Crystal record: Na2LaBiSe4 (P2/m)

This crystal was built from Rb2LaBiS4 (P2/m) by replacing Rb by Na, then replacing S by Se.

r2SCAN: meta-GGA DFT, gave the structure
HSE06: hybrid DFT, at the r2SCAN geometry
PBEsol: plane-wave DFT, relaxed for itself
PET-OMat-S: machine-learned potential, relaxed for itself

Computing times, on virtual CPUs of a shared AMD EPYC server
Method | k-points | One run
r2SCAN | 4×7×4 | 66 s on 1 CPU
PBEsol | 4×7×4 | 44 s on 1 CPU
r2SCAN+D4 | 4×7×4 | 35 s on 1 CPU
HSE06 | 2×4×2 | 47 s on 1 CPU
DD-r2SCANH | 2×4×2 | 64 s on 1 CPU
PET-OMat-S | n/a | under 1 s on 1 CPU
One run is the wall time to compute the 8-atom cell from scratch, at fixed geometry with those k-points, plus any analysis of its bands, orbitals and charges, which differs between methods. One run of DD-r2SCANH leaves out the run for its permittivity.

Spin-orbit coupling is left out of the properties listed below, though the crystal holds Bi.

Property | Method and value
Band gap (eV) | r2SCAN gives 1.89, HSE06 gives 2.14, PBEsol gives 1.51
Formation energy (eV/atom) | r2SCAN gives −1.436, PBEsol gives −1.220, PET-OMat-S gives −1.242
Volume per atom (Å³) | r2SCAN gives 27.76, PBEsol gives 27.05, PET-OMat-S gives 28.35
Mean static permittivity | PBEsol gives 26.1
Bulk modulus (GPa) | PBEsol gives 36, PET-OMat-S gives 34
Harmonic-mean hole mass (m_e) | r2SCAN gives 0.50, PBEsol gives 0.46
Long-wavelength refractive index | r2SCAN gives 2.62, PBEsol gives 2.80
Shear modulus (GPa) | PBEsol gives 21, PET-OMat-S gives 20

In r2SCAN the gap is indirect; the valence edge is mainly Se p.

At 0 K, r2SCAN finds no imaginary vibration at the zone centre.

The crystal is monoclinic (P2/m). Its primitive cell in POSCAR format:
Na2LaBiSe4
1.0
-2.4975 0 6.9823
0 -4.2898 0
7.4074 0 0.0171
Se Na La Bi
4 2 1 1
Direct
0.2516 0 0.7405
0.7484 0 0.2595
0.2582 0.5 0.2598
0.7418 0.5 0.7402
0 0 0
0.5 0.5 0
0 0.5 0.5
0.5 0 0.5

Na has 6 Se at 3.04 to 3.09 Å; La has 6 Se at 3.01 to 3.02 Å; Bi has 6 Se at 2.96 to 2.97 Å.